Cu2GeS2Te (Imm2)

The starting structure is a calculated one, made by putting other elements into a structure from the Materials Project or the Crystallography Open Database and relaxing it with the learned potential PET-OMat.

We optimised the atoms and lattice with plane-wave r2SCAN in our DFT code, keeping the symmetry. We then ran the hybrid HSE06 (our DFT code) on the result. For comparison we relaxed it with PBEsol (our DFT code).

Computing times, on virtual CPUs of a shared AMD EPYC server
Method | k-points | One run
r2SCAN (our DFT code) | 6×6×6 | 62 s on 1 CPU
r2SCAN (GPAW) | 6×6×6 | not given
PBEsol (our DFT code) | 6×6×6 | 36 s on 1 CPU
r2SCAN+rVV10 (our DFT code) | 6×6×6 | 27 s on 1 CPU
HSE06 (our DFT code) | 4×4×4 | 90 s on 1 CPU
HSEsol (our DFT code) | 4×4×4 | 96 s on 1 CPU
One run is the wall time to compute the 6-atom cell from scratch, at fixed geometry with those k-points, plus any analysis of its bands, orbitals and charges, which differs between methods. Semilocal runs correct the energies, forces and stresses of HSE06 (our DFT code) and HSEsol (our DFT code) for a coarse k-mesh, and a single run's time leaves them out.

Spin-orbit coupling is left out of the properties listed below, though the crystal holds Te. The formation energy's elemental references include the S8 molecule. The HSE06 k-mesh is coarse, which can put its gap about 0.1 eV off.

data_Cu2GeS2Te
_symmetry_space_group_name_H-M 'Imm2'
_symmetry_Int_Tables_number 44
_cell_length_a 3.937
_cell_length_b 11.466
_cell_length_c 5.545
_cell_angle_alpha 90
_cell_angle_beta 90
_cell_angle_gamma 90
loop_
_atom_site_label
_atom_site_fract_x
_atom_site_fract_y
_atom_site_fract_z
S1 0 0.1706 0.7137
Cu1 0 0.3153 0.9998
Ge1 0 0 0.9127
Te1 0.5 0 0.2255

Property | r2SCAN | HSE06 | PBEsol
Band gap (eV) | 0.33 | 1.03 | 0.08
Formation energy (eV/atom) | −0.314 | n/a | −0.254
Volume per atom (Å³) | 20.86 | n/a | 20.35
Bulk modulus (GPa) | n/a | n/a | 75
Harmonic-mean electron mass (m_e) | 0.258 | 0.256 | n/a
Harmonic-mean hole mass (m_e) | 0.24 | 0.30 | n/a

In r2SCAN the gap is indirect; the valence edge is mainly Cu d and S p. HLE16 in the program VASP disagrees on the harmonic-mean electron mass, giving 0.364 m_e.

At 0 K, PBEsol finds no imaginary vibration at the zone centre.